Relaxed structures: RuCuAl2

In RuCuAl2, every Al atom was replaced by Ti or Nb. Each began in the structure of RuCuAl2, and the atoms and the lattice relaxed within its symmetry.

RuCuAl2 (P4/mmm), relaxed in r2SCAN+SOC (VASP):
{"group": "P4/mmm", "cell": {"a": 3.045, "c": 5.669}, "sites": [["Al", "2g", 0, 0, 0.2424], ["Cu", "1d", 0.5, 0.5, 0.5], ["Ru", "1c", 0.5, 0.5, 0]]}

RuCuNb2 (P4/mmm), unstable to distortion according to a learned potential, relaxed in r2SCAN+SOC (VASP):
{"group": "P4/mmm", "cell": {"a": 3.016, "c": 6.865}, "sites": [["Cu", "1d", 0.5, 0.5, 0.5], ["Nb", "2g", 0, 0, 0.2483], ["Ru", "1c", 0.5, 0.5, 0]]}
